Relaxed structures: TiMo3Se8

One point defect at a time was put into TiMo3Se8: Se vacancy (site 3 of 4); Ti-on-Mo antisite (site 3 of 3). The perfect cell has 48 atoms. Its lattice was held, and the atoms relaxed.

TiMo3Se8 (Pmm2), relaxed in r2SCAN+rVV10:
{"group": "Pmm2", "cell": {"a": 3.336, "b": 12.929, "c": 5.816}, "sites": [["Mo", "1b", 0, 0.5, 0.6664], ["Mo", "1c", 0.5, 0, 0.8407], ["Mo", "1d", 0.5, 0.5, 0.1663], ["Se", "2g", 0, 0.1249, 0.6692], ["Se", "2g", 0, 0.3731, 0.3335], ["Se", "2h", 0.5, 0.1295, 0.1683], ["Se", "2h", 0.5, 0.373, 0.8334], ["Ti", "1a", 0, 0, 0.3181]]}

TiMo3Se8 (Pmm2), relaxed in rVV10:
{"group": "Pmm2", "cell": {"a": 3.385, "b": 12.973, "c": 5.901}, "sites": [["Mo", "1b", 0, 0.5, 0.666], ["Mo", "1c", 0.5, 0, 0.8391], ["Mo", "1d", 0.5, 0.5, 0.1659], ["Se", "2g", 0, 0.127, 0.6689], ["Se", "2g", 0, 0.3712, 0.3331], ["Se", "2h", 0.5, 0.1306, 0.1689], ["Se", "2h", 0.5, 0.3711, 0.833], ["Ti", "1a", 0, 0, 0.3212]]}

A neutral Se vacancy (site 3 of 4) in TiMo3Se8 (Pmm2), 48-atom cell, relaxed in r2SCAN+rVV10:
47
Lattice="-6.6718 0 -5.8163 6.6718 0 -5.8163 0 -12.9289 0" pbc="T T T"
Ti 0 -0.004 -9.781
Se 0 -8.143 -9.694
Mo -3.311 -6.455 -7.768
Mo 0 -6.485 -7.826
Mo 3.311 -6.455 -7.768
Se -3.336 -11.32 -7.741
Se 0 -11.318 -7.738
Se 3.336 -11.32 -7.741
Se -3.337 -1.622 -7.738
Se 0 -1.619 -7.741
Se 3.337 -1.622 -7.738
Se -1.632 -4.814 -6.854
Se 1.632 -4.814 -6.854
Se -4.988 -8.101 -6.764
Se -1.643 -8.092 -6.788
Se 1.643 -8.092 -6.788
Se 4.988 -8.101 -6.764
Se -5.023 -4.831 -6.73
Se 5.023 -4.831 -6.73
Mo -5.004 -0.005 -6.74
Mo -1.668 -0.006 -6.742
Mo 1.668 -0.006 -6.742
Mo 5.004 -0.005 -6.74
Mo -1.672 -6.43 -4.859
Mo 1.672 -6.43 -4.859
Se -5.003 -11.26 -4.837
Se -1.667 -11.263 -4.835
Se 1.667 -11.263 -4.835
Se 5.003 -11.26 -4.837
Mo -5.056 -6.488 -4.816
Mo 5.056 -6.488 -4.816
Se -5.006 -1.68 -4.834
Se -1.67 -1.683 -4.839
Se 1.67 -1.683 -4.839
Se 5.006 -1.68 -4.834
Ti -3.337 -0.004 -3.966
Ti 0 -0.01 -3.965
Ti 3.337 -0.004 -3.966
Se -3.344 -8.094 -3.898
Se 0 -8.067 -3.88
Se 3.344 -8.094 -3.898
Se -3.409 -4.817 -3.879
Se 0 -4.807 -3.854
Se 3.409 -4.817 -3.879
Se 0 -11.321 -1.926
Mo 0 -6.458 -1.91
Se 0 -1.624 -1.919

A neutral Se vacancy (site 3 of 4) in TiMo3Se8 (Pmm2), 48-atom cell, relaxed in rVV10:
47
Lattice="-6.7694 0 -5.9008 6.7694 0 -5.9008 0 -12.9729 0" pbc="T T T"
Ti 0 -0.01 -9.902
Se 0 -8.2 -9.835
Se -3.385 -11.326 -7.857
Se 0 -11.327 -7.855
Se 3.385 -11.326 -7.857
Mo -3.359 -6.478 -7.881
Mo 0 -6.511 -7.941
Mo 3.359 -6.478 -7.881
Se -3.386 -1.653 -7.855
Se 0 -1.654 -7.858
Se 3.386 -1.653 -7.855
Se -1.653 -4.808 -6.955
Se 1.653 -4.808 -6.955
Se -5.06 -8.153 -6.863
Se 5.06 -8.153 -6.863
Se -1.669 -8.145 -6.884
Se 1.669 -8.145 -6.884
Mo -5.077 -0.002 -6.856
Mo -1.692 -0.002 -6.86
Mo 1.692 -0.002 -6.86
Mo 5.077 -0.002 -6.856
Se -5.097 -4.824 -6.822
Se 5.097 -4.824 -6.822
Se -5.078 -11.285 -4.907
Se -1.692 -11.286 -4.906
Se 1.692 -11.286 -4.906
Se 5.078 -11.285 -4.907
Mo -5.132 -6.514 -4.883
Mo -1.697 -6.452 -4.928
Mo 1.697 -6.452 -4.928
Mo 5.132 -6.514 -4.883
Se -5.078 -1.697 -4.906
Se -1.694 -1.695 -4.909
Se 1.694 -1.695 -4.909
Se 5.078 -1.697 -4.906
Se -3.392 -8.147 -3.952
Se 3.392 -8.147 -3.952
Ti -3.387 -0.001 -4.002
Ti 0 -0.005 -4.002
Ti 3.387 -0.001 -4.002
Se 0 -8.119 -3.934
Se -3.463 -4.809 -3.936
Se 0 -4.8 -3.909
Se 3.463 -4.809 -3.936
Se 0 -11.327 -1.957
Se 0 -1.655 -1.952
Mo 0 -6.481 -1.935

A neutral Ti-on-Mo antisite (site 3 of 3) in TiMo3Se8 (Pmm2), 48-atom cell, relaxed in r2SCAN+rVV10:
{"group": "Amm2", "cell": {"a": 12.929, "b": 13.344, "c": 11.633}, "sites": [["Mo", "2b", 0.5, 0, 0.1685], ["Mo", "4d", 0, 0.1246, 0.5797], ["Mo", "4d", 0, 0.125, 0.0798], ["Mo", "4e", 0.5, 0.1258, 0.9211], ["Mo", "4e", 0.5, 0.1299, 0.4129], ["Mo", "4e", 0.5, 0.2469, 0.1664], ["Se", "4c", 0.125, 0, 0.1655], ["Se", "4c", 0.1254, 0, 0.6653], ["Se", "4c", 0.3739, 0, 0.3354], ["Se", "4c", 0.3748, 0, 0.8359], ["Se", "8f", 0.1251, 0.2499, 0.665], ["Se", "8f", 0.1293, 0.125, 0.9159], ["Se", "8f", 0.1294, 0.125, 0.4158], ["Se", "8f", 0.3718, 0.1238, 0.0853], ["Se", "8f", 0.3722, 0.2473, 0.8316], ["Se", "8f", 0.3748, 0.127, 0.5812], ["Ti", "2a", 0, 0, 0.3408], ["Ti", "2a", 0, 0, 0.8404], ["Ti", "2b", 0.5, 0, 0.6667], ["Ti", "4d", 0, 0.2499, 0.3403]]}

A neutral Ti-on-Mo antisite (site 3 of 3) in TiMo3Se8 (Pmm2), 48-atom cell, relaxed in rVV10:
{"group": "Amm2", "cell": {"a": 12.973, "b": 13.539, "c": 11.802}, "sites": [["Mo", "2b", 0.5, 0, 0.1685], ["Mo", "4d", 0, 0.1245, 0.5811], ["Mo", "4d", 0, 0.125, 0.0812], ["Mo", "4e", 0.5, 0.1257, 0.9212], ["Mo", "4e", 0.5, 0.1293, 0.4132], ["Mo", "4e", 0.5, 0.247, 0.1666], ["Se", "4c", 0.1273, 0, 0.1656], ["Se", "4c", 0.1277, 0, 0.6654], ["Se", "4c", 0.3719, 0, 0.3352], ["Se", "4c", 0.3729, 0, 0.8357], ["Se", "8f", 0.1274, 0.2498, 0.6651], ["Se", "8f", 0.1301, 0.125, 0.9157], ["Se", "8f", 0.1303, 0.125, 0.4156], ["Se", "8f", 0.37, 0.1239, 0.0853], ["Se", "8f", 0.3705, 0.2476, 0.832], ["Se", "8f", 0.3729, 0.1266, 0.5817], ["Ti", "2a", 0, 0, 0.3387], ["Ti", "2a", 0, 0, 0.8381], ["Ti", "2b", 0.5, 0, 0.6668], ["Ti", "4d", 0, 0.2499, 0.3381]]}
